Crystal record: HgGa4Sb4Te (R3m)

The starting structure is a calculated one, made by putting other elements into a structure from the Materials Project or the Crystallography Open Database and relaxing it with the learned potential PET-OMat.

Method
The geometry is from HSE06 (our DFT code, 420 eV cutoff) under symmetry constraints. Single-point runs followed with r2SCAN+SOC (our DFT code). Values from r2SCAN (our DFT code) and the machine-learned potential SevenNet-l3i5 follow a separate relaxation.

Computing times, on virtual CPUs of a shared AMD EPYC server
Method | k-points | One run
HSE06 (our DFT code) | 7×7×7 | 63 s on 16 CPUs
HSE06 (VASP) | 4×4×4 | not given
r2SCAN (our DFT code) | 7×7×7 | 1.8 min on 2 CPUs
r2SCAN+SOC (our DFT code) | 7×7×7 | 2.5 min on 4 CPUs
HSEsol (VASP) | 4×4×4 | not given
SevenNet-l3i5 | n/a | under 1 s on 1 CPU
One run is the wall time to compute the 10-atom cell from scratch, at fixed geometry with those k-points, plus any analysis of its bands, orbitals and charges, which differs between methods. Semilocal runs correct the energies, forces and stresses of HSE06 (VASP) for a coarse k-mesh, and a single run's time leaves them out.

Structure
data_HgGa4Sb4Te
_symmetry_space_group_name_H-M 'R3m'
_symmetry_Int_Tables_number 160
_cell_length_a 4.382
_cell_length_b 4.382
_cell_length_c 54.25
_cell_angle_alpha 90
_cell_angle_beta 90
_cell_angle_gamma 120
loop_
_atom_site_label
_atom_site_fract_x
_atom_site_fract_y
_atom_site_fract_z
Ga1 0 0 0.1962
Ga2 0 0 0.3993
Ga3 0 0 0.5943
Ga4 0 0 0.7977
Sb1 0 0 0.0502
Sb2 0 0 0.2453
Sb3 0 0 0.4485
Sb4 0 0 0.8469
Te1 0 0 0.6429
Hg1 0 0 0.9999

Hg has 1 Sb at 2.73 and 3 Te at 2.84 Å.

Properties
Property | Method and value
Band gap (eV) | HSE06 gives 0.46, r2SCAN gives 0.13, r2SCAN+SOC gives 0.00
Formation energy (eV/atom) | HSE06 gives −0.247, r2SCAN gives −0.218, SevenNet-l3i5 gives −0.138
Volume per atom (Å³) | HSE06 gives 30.08, r2SCAN gives 30.02, SevenNet-l3i5 gives 31.00
Bulk modulus (GPa) | SevenNet-l3i5 gives 26
Highest TO phonon at Γ (cm⁻¹) | SevenNet-l3i5 gives 173

In HSE06 the gap is direct; the valence edge is mainly Sb p and Te p; the conduction edge is mainly Ga s and Sb s.

Stability
At 0 K, PBEsol in our DFT code finds no imaginary vibration at the zone centre.